Relaxed structures: Ti2TaMo3

In Ti2TaMo3, every Mo atom was replaced by Nb or W. Each began in the structure of Ti2TaMo3, and the atoms and the lattice relaxed within its symmetry.

Ti2TaMo3 (Cmmm), relaxed in AM05 (VASP):
{"group": "Cmmm", "cell": {"a": 4.482, "b": 13.26, "c": 3.153}, "sites": [["Mo", "2c", 0, 0.5, 0.5], ["Mo", "4j", 0, 0.1687, 0.5], ["Ta", "2a", 0, 0, 0], ["Ti", "4i", 0, 0.3323, 0]]}

Ti2TaMo3 (Cmmm), relaxed in TM (VASP):
{"group": "Cmmm", "cell": {"a": 4.507, "b": 13.406, "c": 3.175}, "sites": [["Mo", "2c", 0, 0.5, 0.5], ["Mo", "4j", 0, 0.1681, 0.5], ["Ta", "2a", 0, 0, 0], ["Ti", "4i", 0, 0.3322, 0]]}

Ti2TaMo3 (Cmmm), relaxed in vdW-DF-C09 (SIESTA):
{"group": "Cmmm", "cell": {"a": 4.493, "b": 13.339, "c": 3.163}, "sites": [["Mo", "2c", 0, 0.5, 0.5], ["Mo", "4j", 0, 0.1683, 0.5], ["Ta", "2a", 0, 0, 0], ["Ti", "4i", 0, 0.3322, 0]]}

Ti2TaNb3 (Cmmm), relaxed in PBEsol (our DFT code):
{"group": "Cmmm", "cell": {"a": 4.578, "b": 13.795, "c": 3.254}, "sites": [["Nb", "2c", 0, 0.5, 0.5], ["Nb", "4j", 0, 0.1648, 0.5], ["Ta", "2a", 0, 0, 0], ["Ti", "4i", 0, 0.3298, 0]]}

Ti2TaNb3 (Cmmm), relaxed in TM (VASP):
{"group": "Cmmm", "cell": {"a": 4.615, "b": 13.885, "c": 3.277}, "sites": [["Nb", "2c", 0, 0.5, 0.5], ["Nb", "4j", 0, 0.1635, 0.5], ["Ta", "2a", 0, 0, 0], ["Ti", "4i", 0, 0.3297, 0]]}

Ti2TaNb3 (Cmmm), relaxed in HSE06 (our DFT code):
{"group": "Cmmm", "cell": {"a": 4.593, "b": 13.995, "c": 3.294}, "sites": [["Nb", "2c", 0, 0.5, 0.5], ["Nb", "4j", 0, 0.1599, 0.5], ["Ta", "2a", 0, 0, 0], ["Ti", "4i", 0, 0.3247, 0]]}

Ti2TaNb3 (Cmmm), relaxed in vdW-DF-C09 (SIESTA):
{"group": "Cmmm", "cell": {"a": 4.593, "b": 13.794, "c": 3.257}, "sites": [["Nb", "2c", 0, 0.5, 0.5], ["Nb", "4j", 0, 0.1655, 0.5], ["Ta", "2a", 0, 0, 0], ["Ti", "4i", 0, 0.3307, 0]]}

Ti2TaW3 (Cmmm), relaxed in PBEsol (our DFT code):
{"group": "Cmmm", "cell": {"a": 4.485, "b": 13.403, "c": 3.17}, "sites": [["Ta", "2a", 0, 0, 0], ["Ti", "4i", 0, 0.3316, 0], ["W", "2c", 0, 0.5, 0.5], ["W", "4j", 0, 0.1687, 0.5]]}

Ti2TaW3 (Cmmm), relaxed in AM05 (VASP):
{"group": "Cmmm", "cell": {"a": 4.477, "b": 13.394, "c": 3.165}, "sites": [["Ta", "2a", 0, 0, 0], ["Ti", "4i", 0, 0.3317, 0], ["W", "2c", 0, 0.5, 0.5], ["W", "4j", 0, 0.1687, 0.5]]}

Ti2TaW3 (Cmmm), relaxed in TM (VASP):
{"group": "Cmmm", "cell": {"a": 4.503, "b": 13.499, "c": 3.188}, "sites": [["Ta", "2a", 0, 0, 0], ["Ti", "4i", 0, 0.3315, 0], ["W", "2c", 0, 0.5, 0.5], ["W", "4j", 0, 0.1682, 0.5]]}

Ti2TaW3 (Cmmm), relaxed in HSE06 (our DFT code):
{"group": "Cmmm", "cell": {"a": 4.506, "b": 13.515, "c": 3.182}, "sites": [["Ta", "2a", 0, 0, 0], ["Ti", "4i", 0, 0.3302, 0], ["W", "2c", 0, 0.5, 0.5], ["W", "4j", 0, 0.1687, 0.5]]}

Ti2TaW3 (Cmmm), relaxed in vdW-DF-C09 (SIESTA):
{"group": "Cmmm", "cell": {"a": 4.495, "b": 13.453, "c": 3.178}, "sites": [["Ta", "2a", 0, 0, 0], ["Ti", "4i", 0, 0.3316, 0], ["W", "2c", 0, 0.5, 0.5], ["W", "4j", 0, 0.1684, 0.5]]}

Ti2TaNb3 (Cmmm), held on the lattice of Ti2TaMo3, relaxed in r2SCAN (our DFT code):
{"group": "Cmmm", "cell": {"a": 4.527, "b": 13.383, "c": 3.179}, "sites": [["Nb", "2c", 0, 0.5, 0.5], ["Nb", "4j", 0, 0.1674, 0.5], ["Ta", "2a", 0, 0, 0], ["Ti", "4i", 0, 0.3312, 0]]}

Ti2TaNb3 (Cmmm), held on the lattice of Ti2TaMo3, relaxed in PBEsol (our DFT code):
{"group": "Cmmm", "cell": {"a": 4.486, "b": 13.283, "c": 3.156}, "sites": [["Nb", "2c", 0, 0.5, 0.5], ["Nb", "4j", 0, 0.1687, 0.5], ["Ta", "2a", 0, 0, 0], ["Ti", "4i", 0, 0.3325, 0]]}

Ti2TaNb3 (Cmmm), held on the lattice of Ti2TaMo3, relaxed in TM (VASP):
{"group": "Cmmm", "cell": {"a": 4.507, "b": 13.406, "c": 3.175}, "sites": [["Nb", "2c", 0, 0.5, 0.5], ["Nb", "4j", 0, 0.168, 0.5], ["Ta", "2a", 0, 0, 0], ["Ti", "4i", 0, 0.3326, 0]]}

Ti2TaNb3 (Cmmm), held on the lattice of Ti2TaMo3, relaxed in HSE06 (our DFT code):
{"group": "Cmmm", "cell": {"a": 4.506, "b": 13.454, "c": 3.15}, "sites": [["Nb", "2c", 0, 0.5, 0.5], ["Nb", "4j", 0, 0.1641, 0.5], ["Ta", "2a", 0, 0, 0], ["Ti", "4i", 0, 0.3262, 0]]}

Ti2TaNb3 (Cmmm), held on the lattice of Ti2TaMo3, relaxed in vdW-DF-C09 (SIESTA):
{"group": "Cmmm", "cell": {"a": 4.492, "b": 13.339, "c": 3.163}, "sites": [["Nb", "2c", 0, 0.5, 0.5], ["Nb", "4j", 0, 0.1686, 0.5], ["Ta", "2a", 0, 0, 0], ["Ti", "4i", 0, 0.3325, 0]]}
